Relaxed structures: SnPS3

In SnPS3, one Sn atom in 6 was replaced by Ga or Tl. All runs used one cell of 30 atoms, in which the atoms and the lattice relaxed.

Ga substituting for Sn in SnPS3 (R-3), 1 in 6, spin-polarized, relaxed in r2SCAN+rVV10 (VASP):
30
Lattice="-3.2611 5.6484 0 6.5222 0 0 0 0 -19.2279" pbc="T T T"
S 0.563 1.899 -17.7
S -1.898 4.211 -17.7
S 1.334 5.187 -17.7
P 0 3.766 -17.145
Sn 3.261 1.883 -16.491
Sn 0 0 -15.573
P 0 3.766 -14.934
S -1.334 2.35 -14.369
S 1.892 3.318 -14.369
S -0.559 5.628 -14.369
S 4.632 0.457 -11.268
S 1.341 1.409 -11.268
S 3.81 3.783 -11.268
P 0 0 -10.704
Sn 0 3.766 -10.083
Sn 3.261 1.883 -9.143
P 0 0 -8.493
S -0.551 1.874 -7.948
S 1.913 4.234 -7.948
S -1.363 5.188 -7.948
S 4.349 0.257 -4.867
S 1.309 1.754 -4.867
S 4.126 3.638 -4.867
P 3.261 1.883 -4.306
Ga 0 0 -3.224
Sn 0 3.766 -3.167
P 3.261 1.883 -2.093
S 2.114 0.298 -1.536
S 5.207 1.682 -1.536
S 2.462 3.669 -1.536

Ga substituting for Sn in SnPS3 (R-3), 1 in 6, spin-polarized, relaxed in rev-vdW-DF2 (VASP) (doubtful):
30
Lattice="-3.275 5.6724 0 6.5499 0 0 0 0 -19.108" pbc="T T T"
S 0.58 1.899 -17.621
S -1.92 4.221 -17.621
S 1.34 5.225 -17.621
P 0 3.782 -17.062
Sn 3.275 1.891 -16.417
Sn 0 0 -15.453
P 0 3.782 -14.827
S -1.338 2.345 -14.255
S 1.913 3.341 -14.255
S -0.575 5.659 -14.255
S 4.639 0.451 -11.222
S 1.346 1.43 -11.222
S 3.84 3.792 -11.222
P 0 0 -10.651
Sn 0 3.782 -10.043
Sn 3.275 1.891 -9.055
P 0 0 -8.417
S -0.567 1.89 -7.867
S 1.921 4.236 -7.867
S -1.354 5.218 -7.867
S 4.344 0.24 -4.866
S 1.31 1.79 -4.866
S 4.17 3.643 -4.866
P 3.275 1.891 -4.295
Ga 0 0 -3.201
Sn 0 3.782 -3.158
P 3.275 1.891 -2.064
S 2.171 0.262 -1.495
S 5.238 1.749 -1.495
S 2.416 3.661 -1.495

Tl substituting for Sn in SnPS3 (R-3), 1 in 6, relaxed in r2SCAN+rVV10 (VASP):
30
Lattice="-3.2806 5.6822 0 6.5612 0 0 0 0 -19.253" pbc="T T T"
S 0.574 1.922 -17.69
S -1.903 4.224 -17.69
S 1.329 5.219 -17.69
P 0 3.788 -17.138
Sn 3.281 1.894 -16.488
Sn 0 0 -15.59
P 0 3.788 -14.929
S -1.33 2.364 -14.372
S 1.898 3.348 -14.372
S -0.568 5.652 -14.372
S 4.661 0.437 -11.293
S 1.329 1.427 -11.293
S 3.852 3.818 -11.293
P 0 0 -10.737
Sn 0 3.788 -10.074
Sn 3.281 1.894 -9.183
P 0 0 -8.533
S -0.562 1.862 -7.966
S 1.949 4.264 -7.966
S -1.387 5.238 -7.966
S 1.499 2.633 -4.843
S -1.75 3.068 -4.843
S 0.251 5.664 -4.843
Tl 0 0 -4.227
P 3.281 1.894 -4.243
Sn 0 3.788 -2.772
P 3.281 1.894 -2.001
S 2.115 0.328 -1.463
S 5.219 1.668 -1.463
S 2.507 3.686 -1.463

Tl substituting for Sn in SnPS3 (R-3), 1 in 6, relaxed in rev-vdW-DF2 (VASP):
30
Lattice="-3.2914 5.7008 0 6.5827 0 0 0 0 -19.1553" pbc="T T T"
S 0.593 1.921 -17.64
S -1.924 4.226 -17.64
S 1.331 5.254 -17.64
P 0 3.801 -17.079
Sn 3.291 1.9 -16.442
Sn 0 0 -15.496
P 0 3.801 -14.846
S -1.333 2.354 -14.282
S 1.919 3.369 -14.282
S -0.586 5.678 -14.282
S 4.662 0.427 -11.266
S 1.331 1.45 -11.266
S 3.882 3.824 -11.266
P 0 0 -10.702
Sn 0 3.801 -10.043
Sn 3.291 1.9 -9.111
P 0 0 -8.473
S -0.584 1.876 -7.899
S 1.959 4.258 -7.899
S -1.375 5.268 -7.899
S 1.468 2.593 -4.849
S -1.78 3.132 -4.849
S 0.311 5.676 -4.849
P 3.291 1.9 -4.249
Tl 0 0 -4.087
Sn 0 3.801 -2.718
P 3.291 1.9 -1.98
S 2.074 0.358 -1.432
S 5.236 1.617 -1.432
S 2.564 3.726 -1.432
